Relaxed structures: ScHfZn2

The outermost plane of Hf on both faces of a (110) film of ScHfZn2 was replaced by Y, Zr or Ag. The film has 16 atoms in its cell. They relaxed, at the in-plane lattice that an earlier step gave it.

A (110) film of ScHfZn2, about 9 Å thick, relaxed in PBEsol:
16
Lattice="4.6323 0 0 0 6.5511 0 0 0 19.9487" pbc="T T F"
Hf 2.316 0 6.524
Sc 2.316 3.276 6.458
Zn 0 1.502 6.552
Zn 0 5.049 6.552
Zn 2.316 1.593 8.81
Hf 0 3.276 8.751
Zn 2.316 4.958 8.81
Sc 0 0 8.937
Sc 2.316 3.276 11.012
Zn 0 1.682 11.139
Zn 0 4.869 11.139
Hf 2.316 0 11.198
Zn 2.316 1.773 13.397
Hf 0 3.276 13.425
Zn 2.316 4.778 13.397
Sc 0 0 13.491

A (110) film of ScHfZn2, about 9 Å thick, with Y for the outermost Hf, relaxed in PBEsol:
16
Lattice="4.6323 0 0 0 6.5511 0 0 0 20.0335" pbc="T T F"
Y 2.316 0 6.204
Sc 2.316 3.276 6.435
Zn 0 1.794 6.685
Zn 0 4.757 6.685
Zn 2.316 1.685 8.734
Zn 2.316 4.866 8.734
Sc 0 0 8.867
Hf 0 3.276 9.024
Hf 2.316 0 11.009
Sc 2.316 3.276 11.167
Zn 0 1.59 11.3
Zn 0 4.961 11.3
Zn 2.316 1.482 13.348
Zn 2.316 5.069 13.348
Sc 0 0 13.598
Y 0 3.276 13.83

A (110) film of ScHfZn2, about 9 Å thick, with Zr for the outermost Hf, relaxed in PBEsol:
16
Lattice="4.6323 0 0 0 6.5511 0 0 0 20.0335" pbc="T T F"
Zr 2.316 0 6.516
Sc 2.316 3.276 6.503
Zn 0 1.532 6.611
Zn 0 5.02 6.611
Zn 2.316 1.596 8.837
Hf 0 3.276 8.809
Zn 2.316 4.955 8.837
Sc 0 0 8.977
Sc 2.316 3.276 11.056
Hf 2.316 0 11.224
Zn 0 1.68 11.196
Zn 0 4.872 11.196
Zn 2.316 1.744 13.422
Zn 2.316 4.807 13.422
Sc 0 0 13.531
Zr 0 3.276 13.518

A (110) film of ScHfZn2, about 9 Å thick, with Ag for the outermost Hf, relaxed in PBEsol:
16
Lattice="4.6323 0 0 0 6.5511 0 0 0 20.0335" pbc="T T F"
Zn 0 1.482 6.603
Zn 0 5.069 6.603
Ag 2.316 0 6.743
Sc 2.316 3.276 6.655
Hf 0 3.276 8.745
Sc 0 0 8.894
Zn 2.316 1.573 8.908
Zn 2.316 4.979 8.908
Zn 0 1.703 11.125
Sc 2.316 3.276 11.139
Zn 0 4.848 11.125
Hf 2.316 0 11.289
Ag 0 3.276 13.291
Sc 0 0 13.379
Zn 2.316 1.794 13.43
Zn 2.316 4.757 13.43
